Crystal record: C7H10Se5 (P1)

This crystal was built from C7H10O5 (P1) by replacing O by Se.

How was it computed?
r2SCAN+rVV10: meta-GGA DFT (our DFT code), gave the structure
HSE06: hybrid DFT (VASP), at the r2SCAN+rVV10 geometry

Computing times, on virtual CPUs of a shared AMD EPYC server
Method | k-points | One run
r2SCAN+rVV10 (our DFT code) | 4×4×3 | 1.9 min on 1 CPU
r2SCAN+rVV10 (VASP) | 4×4×3 | not given
r2SCAN (VASP) | 4×4×3 | not given
B3LYP (VASP) | 2×2×2 | not given
HSE06 (VASP) | 3×3×3 | not given
One run is the wall time to compute the 22-atom cell from scratch, at fixed geometry with those k-points, plus any analysis of its bands, orbitals and charges, which differs between methods. Semilocal runs correct the energies, forces and stresses of HSE06 (VASP) for a coarse k-mesh, and a single run's time leaves them out.

An atom moved by 1.4 Å as the cell relaxed, so its bonds may not be those that it was built with. The cell's proportions changed by 43% as it relaxed. The formation energy's elemental references include diamond-cubic C. The HSE06 k-mesh is coarse, which can put its gap about 0.05 eV off.

Where are the atoms?
The crystal is triclinic (P1). Its primitive cell in fractional coordinates:
a, b, c = 6.021, 7.232, 6.987 Å; α, β, γ = 92.08°, 107.25°, 100.99°
H 0.7849 0.0761 0.728
H 0.204 0.0251 0.9096
H 0.9785 0.719 0.0268
H 0.724 0.5567 0.0453
H 0.5827 0.8335 0.885
H 0.3251 0.5329 0.7565
H 0.419 0.287 0.6146
H 0.6751 0.4125 0.3424
H 0.5704 0.7015 0.2856
H 0.3069 0.5577 0.1144
C 0.8082 0.6289 0.9422
C 0.6461 0.7356 0.8015
C 0.4387 0.5859 0.6652
C 0.5225 0.4183 0.5868
C 0.4994 0.4099 0.3607
C 0.417 0.5879 0.2717
C 0.3284 0.2352 0.2384
Se 0.8565 0.4382 0.7606
Se 0.2286 0.671 0.4299
Se 0.8338 0.898 0.6555
Se 0.0559 0.1274 0.2773
Se 0.4351 0.1544 0.0282

What does the calculation predict?
Property | r2SCAN+rVV10 | HSE06
Band gap (eV) | 1.62 | 2.37
Formation energy (eV/atom) | 0.082 | n/a
Volume per atom (Å³) | 12.90 | n/a

In r2SCAN+rVV10 the gap is indirect; the valence edge is mainly Se p; the conduction edge is mainly C p and Se p. Local-orbital LDA in the program SIESTA disagrees on the volume per atom, giving 11.57 Å³.

What is known of its stability?
At 0 K, rVV10 in our DFT code finds no imaginary vibration at the zone centre. In r2SCAN+rVV10 it is unstable against its elements.